Relaxed structures: Cd4Al6O12S

In Cd4Al6O12S, every Cd atom was replaced by Mg or Ca. Each began in the structure of Cd4Al6O12S, and the atoms and the lattice relaxed within its symmetry.

Cd4Al6O12S (I-43m), relaxed in PBE (VASP):
{"group": "I-43m", "cell": {"a": 8.943}, "sites": [["Al", "12d", 0, 0.25, 0.5], ["Cd", "8c", 0.1658, 0.1658, 0.8342], ["O", "24g", 0.0868, 0.3598, 0.3598], ["S", "2a", 0, 0, 0]]}

Ca4Al6O12S (I-43m), relaxed in PBE (VASP):
{"group": "I-43m", "cell": {"a": 9.096}, "sites": [["Al", "12d", 0, 0.25, 0.5], ["Ca", "8c", 0.1767, 0.1767, 0.8233], ["O", "24g", 0.076, 0.3545, 0.3545], ["S", "2a", 0, 0, 0]]}

Mg4Al6O12S (I-43m), held on the lattice of Cd4Al6O12S, relaxed in PBE (VASP):
{"group": "I-43m", "cell": {"a": 8.943}, "sites": [["Al", "12d", 0, 0.25, 0.5], ["Mg", "8c", 0.1769, 0.1769, 0.8231], ["O", "24g", 0.0961, 0.3601, 0.3601], ["S", "2a", 0, 0, 0]]}
